Crystal record: NaHo4Co10P10 (I4/m)

The starting structure is that of NaSr4Fe10As10 (I4/m), with Sr replaced by Ho, Fe replaced by Co, and As replaced by P.

Method
VASP relaxed the atoms and the lattice in PBE, with PBE PAW potentials (Na_pv, P, Co, Ho_3), a 520 eV cutoff, Gaussian smearing of 0.1 eV and 4×4×4 k-points along the computed cell's own vectors. The spins are collinear and spin–orbit coupling is left out, so no moment has an orbital part. An atom's moment is the part within a sphere round it, so the atoms' moments needn't add up to the cell's. In a test, such moments on V to Ni lay typically 0.2 to 0.4 μB from measured ordered moments. In a test, a search of spin orders like the one below ended with antiparallel spins for three in four known antiferromagnets, and with parallel ones for seven in eight ferromagnets.

Computing times, on virtual CPUs of a shared Intel Xeon server
Method | k-points | Work | Runs | Total CPU time
PBE (VASP) | 4×4×4 | 1 cell of 25 atoms, relaxed | 4 | 4.5 h
A total includes any relaxation, mostly from another method's geometry, and further runs for band edges, spin states, other properties or references, whose cells and meshes can differ.

The 4f electrons of Ho are frozen in the core, as in Ho³⁺, so no computed moment includes theirs. By Hund's rules the free ion has 10 μB, from spin and orbit together, and a crystal's field can lower that. The PBE formation energy is against the pure elements, each relaxed by the same method, and has no fitted corrections. In a test on known compounds, such values lay typically 0.05 eV per atom from measured enthalpies, and over 0.18 in one case of ten. It doesn't show whether the crystal is stable against other compounds.

Structure
The crystal is tetragonal (I4/m). Its 25-atom cell in extended XYZ format, in Å:
25
Lattice="-4.2797 4.2797 4.6763 4.2797 -4.2797 4.6763 4.2797 4.2797 -4.6763" pbc="T T T"
Na 0 0 0
P 2.566 0.854 1.185
P 0 0 5.859
P 5.994 -0.854 1.185
P -0.854 2.566 1.185
P 0.854 5.994 1.185
P 0 0 3.494
P 1.714 3.425 3.491
P 3.425 -1.714 3.491
P 5.134 1.714 3.491
P -1.714 5.134 3.491
Co 1.719 -0.86 2.341
Co 3.419 2.561 2.335
Co 0.86 1.719 7.011
Co 2.561 5.14 -2.335
Co 0 4.28 2.338
Co 0.86 1.719 2.341
Co 2.561 5.14 2.335
Co 4.28 0 2.338
Co 1.719 -0.86 7.011
Co 3.419 2.561 -2.335
Ho 1.706 3.414 0
Ho -0.866 2.573 4.676
Ho 5.145 1.706 0
Ho 2.573 0.866 4.676

Spin moments in μB, without the 4f electrons of Ho, in the same order of atoms:
PBE: 0.00 0.01 0.01 0.01 0.01 0.01 0.01 0.01 0.01 0.01 0.01 0.57 0.57 0.57 0.57 0.59 0.57 0.57 0.59 0.57 0.57 0.01 0.01 0.01 0.01

Results
Property | Method and value
Net spin moment of the 25-atom cell, without the 4f electrons of Ho | PBE gives 5.75 μB
Formation energy | PBE gives −0.940 eV/atom
Volume | PBE gives 13.70 Å³ per atom

In PBE the state given has parallel spins, and no gap or one of under 0.1 eV. Its spins started with sizes of 2.5 μB on Co. The crystal was first relaxed from a start with parallel spins, and two other patterns of signs were then tried at that geometry. The first state is the one given. The nearest other had no atom with a moment of 0.1 μB or more, with a net moment of 0.00 μB for this cell, and lay 44 meV per atom of Co above it. An order that wasn't tried may lie lower. The relaxation kept the symmetry of the atoms and their starting spins. Any distortions of under 0.02 Å were then averaged out.